Relaxed structures: YbNiSb

One point defect at a time was put into YbNiSb: Sb-on-Ni antisite; Yb-on-Ni antisite; Yb vacancy. The perfect cell has 24 atoms. Its lattice was held, and the atoms relaxed.

A neutral Sb-on-Ni antisite in YbNiSb (F-43m), 24-atom cell, spin-polarized, relaxed in PBEsol (our DFT code):
{"group": "F-43m", "cell": {"a": 12.522}, "sites": [["Ni", "4c", 0.25, 0.25, 0.25], ["Ni", "24f", 0, 0, 0.2467], ["Sb", "4d", 0.25, 0.25, 0.75], ["Sb", "16e", 0.1116, 0.1116, 0.8884], ["Sb", "16e", 0.1256, 0.1256, 0.3744], ["Yb", "16e", 0.1175, 0.1175, 0.6175], ["Yb", "16e", 0.1296, 0.1296, 0.1296]]}

A neutral Sb-on-Ni antisite in YbNiSb (F-43m), 24-atom cell, spin-polarized, relaxed in r2SCAN (VASP) (doubtful):
{"group": "F-43m", "cell": {"a": 12.636}, "sites": [["Ni", "4c", 0.25, 0.25, 0.25], ["Ni", "24f", 0, 0, 0.2449], ["Sb", "4d", 0.25, 0.25, 0.75], ["Sb", "16e", 0.1126, 0.1126, 0.8874], ["Sb", "16e", 0.1256, 0.1256, 0.3744], ["Yb", "16e", 0.1164, 0.1164, 0.6164], ["Yb", "16e", 0.1303, 0.1303, 0.1303]]}

A neutral Yb-on-Ni antisite in YbNiSb (F-43m), 24-atom cell, spin-polarized, relaxed in PBEsol (our DFT code):
{"group": "F-43m", "cell": {"a": 12.522}, "sites": [["Ni", "4c", 0.25, 0.25, 0.25], ["Ni", "24f", 0, 0, 0.2501], ["Sb", "16e", 0.1168, 0.1168, 0.8832], ["Sb", "16e", 0.1263, 0.1263, 0.3737], ["Yb", "4d", 0.25, 0.25, 0.75], ["Yb", "16e", 0.1182, 0.1182, 0.6182], ["Yb", "16e", 0.1269, 0.1269, 0.1269]]}

A neutral Yb-on-Ni antisite in YbNiSb (F-43m), 24-atom cell, spin-polarized, relaxed in r2SCAN (VASP) (doubtful):
{"group": "F-43m", "cell": {"a": 12.636}, "sites": [["Ni", "4c", 0.25, 0.25, 0.25], ["Ni", "24f", 0, 0, 0.2502], ["Sb", "16e", 0.1161, 0.1161, 0.8839], ["Sb", "16e", 0.1259, 0.1259, 0.3741], ["Yb", "4d", 0.25, 0.25, 0.75], ["Yb", "16e", 0.1176, 0.1176, 0.6176], ["Yb", "16e", 0.1277, 0.1277, 0.1277]]}

A neutral Yb vacancy in YbNiSb (F-43m), 24-atom cell, spin-polarized, relaxed in PBEsol (our DFT code):
{"group": "F-43m", "cell": {"a": 12.522}, "sites": [["Ni", "16e", 0.1184, 0.1184, 0.1184], ["Ni", "16e", 0.1252, 0.1252, 0.6252], ["Sb", "4c", 0.25, 0.25, 0.25], ["Sb", "4d", 0.25, 0.25, 0.75], ["Sb", "24f", 0, 0, 0.2453], ["Yb", "4b", 0, 0, 0.5], ["Yb", "24g", 0.001, 0.25, 0.25]]}

A neutral Yb vacancy in YbNiSb (F-43m), 24-atom cell, spin-polarized, relaxed in r2SCAN (VASP) (doubtful):
{"group": "F-43m", "cell": {"a": 12.636}, "sites": [["Ni", "16e", 0.1135, 0.1135, 0.1135], ["Ni", "16e", 0.1258, 0.1258, 0.6258], ["Sb", "4c", 0.25, 0.25, 0.25], ["Sb", "4d", 0.25, 0.25, 0.75], ["Sb", "24f", 0, 0, 0.2476], ["Yb", "4b", 0, 0, 0.5], ["Yb", "24g", 0.0021, 0.25, 0.25]]}
